Relaxed structures: Bi2Sb2S3Te3

One point defect at a time was put into Bi2Sb2S3Te3: S vacancy (1-fold site); Sb vacancy (3-fold site); Bi vacancy (next to 4 S and 1 Te). The perfect cell has 30 atoms. Its lattice was held, and the atoms relaxed.

Bi2Sb2S3Te3 (Cm), relaxed in PBE+D3(BJ) (VASP):
{"group": "Cm", "cell": {"a": 15.085, "b": 4.068, "c": 9.121, "beta": 94.05}, "sites": [["Bi", "2a", 0.0307, 0, 0.8123], ["Bi", "2a", 0.2824, 0.5, 0.8072], ["S", "2a", 0.1499, 0.5, 0.9826], ["S", "2a", 0.347, 0, 0.0148], ["S", "2a", 0.4414, 0, 0.6775], ["Sb", "2a", 0.2216, 0, 0.182], ["Sb", "2a", 0.4676, 0.5, 0.1851], ["Te", "2a", 0.0594, 0.5, 0.3587], ["Te", "2a", 0.178, 0, 0.6113], ["Te", "2a", 0.322, 0.5, 0.3686]]}

A neutral Sb vacancy (3-fold site) in Bi2Sb2S3Te3 (Cm), 30-atom cell, spin-polarized, relaxed in PBE+D3(BJ) (VASP):
29
Lattice="-0.7945 0 9.0861 7.5413 6.1023 0.1246 -7.5413 6.1023 -0.1246" pbc="T T T"
S -2.247 2.116 0.148
S -2.258 6.102 0.131
S -2.247 10.089 0.148
S 1.704 6.102 0.455
Bi -0.772 3.999 1.675
Bi -4.399 6.102 1.667
Bi 6.93 6.102 1.729
Bi -0.772 8.205 1.675
Bi 3.093 4.08 1.753
Bi 3.093 8.125 1.753
S 0.606 2.014 2.869
S 0.606 10.191 2.869
Te -3.092 4.063 3.534
S 0.291 6.102 3.481
Te -3.092 8.142 3.534
Te 4.588 6.102 3.561
Te -1.102 6.102 5.508
Te -5.358 6.102 5.626
Te -1.338 2.089 5.744
Te -1.338 10.116 5.744
Te 2.44 4.3 5.876
Te 2.44 7.905 5.876
Sb -7.732 6.102 7.196
Sb -3.946 3.941 7.327
Sb 0.051 4.069 7.346
Sb 0.051 8.136 7.346
Sb -3.946 8.264 7.327
S 1.537 2.079 8.904
S 1.537 10.126 8.904

A neutral Bi vacancy (next to 4 S and 1 Te) in Bi2Sb2S3Te3 (Cm), 30-atom cell, spin-polarized, relaxed in PBE+D3(BJ) (VASP):
29
Lattice="-0.7945 0 9.0861 7.5413 6.1023 0.1246 -7.5413 6.1023 -0.1246" pbc="T T T"
S -2.3 2.079 0.09
S -2.3 10.125 0.09
S -2.519 6.102 0.162
Bi -0.547 4.035 1.703
Bi -4.73 6.102 1.701
Bi -0.547 8.17 1.703
Bi 3.113 4.08 1.907
Bi 3.113 8.125 1.907
S 0.579 6.102 2.948
S 0.869 2.403 3.056
S 0.869 9.801 3.056
Te -2.968 4.136 3.435
Te -2.968 8.069 3.435
Te 4.681 6.102 3.595
Te -5.334 6.102 5.62
Te -1.454 2.035 5.699
Te -1.454 10.17 5.699
Te 2.285 4.123 5.751
Te -1.506 6.102 5.845
Te 2.285 8.081 5.751
Sb -7.688 6.102 7.15
Sb -0.098 4.044 7.268
Sb -0.098 8.161 7.268
Sb -3.997 4.05 7.515
Sb -3.997 8.155 7.515
Sb 3.564 6.102 7.615
S 1.419 2.059 9.001
S 1.471 6.102 8.986
S 1.419 10.145 9.001
